Crystal record: Hg8S6SeTe (R3m)

This crystal was built from Cd8S6SeTe (R3m; itself made from CdS by substitution) by replacing Cd by Hg.

The DFT code relaxed the cell in r2SCAN, with the DFT code's soft PAW datasets, plane waves to 500 eV, Gaussian smearing of 0.02 eV. A copy was also relaxed with PBEsol and the machine-learned potential PET-OMat-S.

Computing times, on virtual CPUs of a shared AMD EPYC server
Method | k-points | One run
r2SCAN | 7×7×7 | 2.1 min on 4 CPUs
PBEsol | 7×7×7 | 2.2 min on 2 CPUs
HSE06 | 4×4×4 | 68 s on 8 CPUs
HSEsol | 4×4×4 | 78 s on 8 CPUs
PET-OMat-S | n/a | under 1 s on 1 CPU
One run is the wall time to compute the 16-atom cell from scratch, at fixed geometry with those k-points, plus any analysis of its bands, orbitals and charges, which differs between methods.

The formation energy's elemental references include the S8 molecule.

data_Hg8S6SeTe
_symmetry_space_group_name_H-M 'R3m'
_symmetry_Int_Tables_number 160
_cell_length_a 4.266
_cell_length_b 4.266
_cell_length_c 83.917
_cell_angle_alpha 90
_cell_angle_beta 90
_cell_angle_gamma 120
loop_
_atom_site_label
_atom_site_fract_x
_atom_site_fract_y
_atom_site_fract_z
S1 0 0 0.5903
S2 0 0 0.2167
S3 0 0 0.8432
S4 0 0 0.4696
S5 0 0 0.0962
S6 0 0 0.7227
Se1 0 0 0.966
Hg1 0 0 0.9972
Hg2 0 0 0.6206
Hg3 0 0 0.2473
Hg4 0 0 0.8738
Hg5 0 0 0.5004
Hg6 0 0 0.127
Hg7 0 0 0.7535
Hg8 0 0 0.3798
Te1 0 0 0.3459

Formation energy (eV/atom): r2SCAN gives −0.209, PBEsol gives −0.177, PET-OMat-S gives −0.120
Volume per atom (Å³): r2SCAN gives 27.55, PBEsol gives 26.82, PET-OMat-S gives 28.57
Bulk modulus (GPa): PBEsol gives 56, PET-OMat-S gives 45
Shear modulus (GPa): PBEsol gives 15, PET-OMat-S gives 15

It has no band gap in r2SCAN.

At 0 K, r2SCAN finds a vibration that is very soft or unstable.